Cu4SSe (Amm2)

Cu4SSe was modelled from Ag4SSe (Pm; itself made from Ag2S by substitution) by replacing Ag by Cu.

Method
Structure relaxed by PBE in the program VASP. Relaxed separately: r2SCAN (VASP).

Computing times, on virtual CPUs of a shared server
Method | k-points | One run
PBE (VASP) | 4×7×7 | 2.2 min on 1 CPU
r2SCAN (VASP) | 4×7×7 | 3.5 min on 2 CPUs
One run is the wall time to compute the 6-atom cell from scratch, at fixed geometry with those k-points, plus any analysis of its bands, orbitals and charges, which differs between methods.

The formation energy's elemental references include the S8 molecule.

Structure
Orthorhombic, Amm2 (No. 38), with a = 7.246 Å, b = 4.034 Å, c = 7.290 Å
S 2a (0, 0, 0.321)
Se 2b (1/2, 0, 0.685)
Cu 2a (0, 0, 0.994), 2b (1/2, 0, 0.011), 4c (0.244, 0, 0.494)

Properties
Formation energy (eV/atom): PBE gives −0.084, r2SCAN gives −0.143
Volume per atom (Å³): PBE gives 17.76, r2SCAN gives 17.04
Bulk modulus (GPa): PBE gives 45
Shear modulus (GPa): PBE gives 18
Debye temperature from elasticity (K): PBE gives 230
Highest TO phonon at Γ (cm⁻¹): PBE gives 369

It has no band gap in PBE. Local-orbital PW91 in the program GPAW disagrees on the band gap, giving 0.41 eV. PBEsol+D3 in the program GPAW has no result, as it relaxes the parent to another structure. Local-orbital PBE+D3(BJ) in the program CP2K has no result, as it relaxes the parent to another structure.

Stability
At 0 K, PBE finds no imaginary vibration at the zone centre.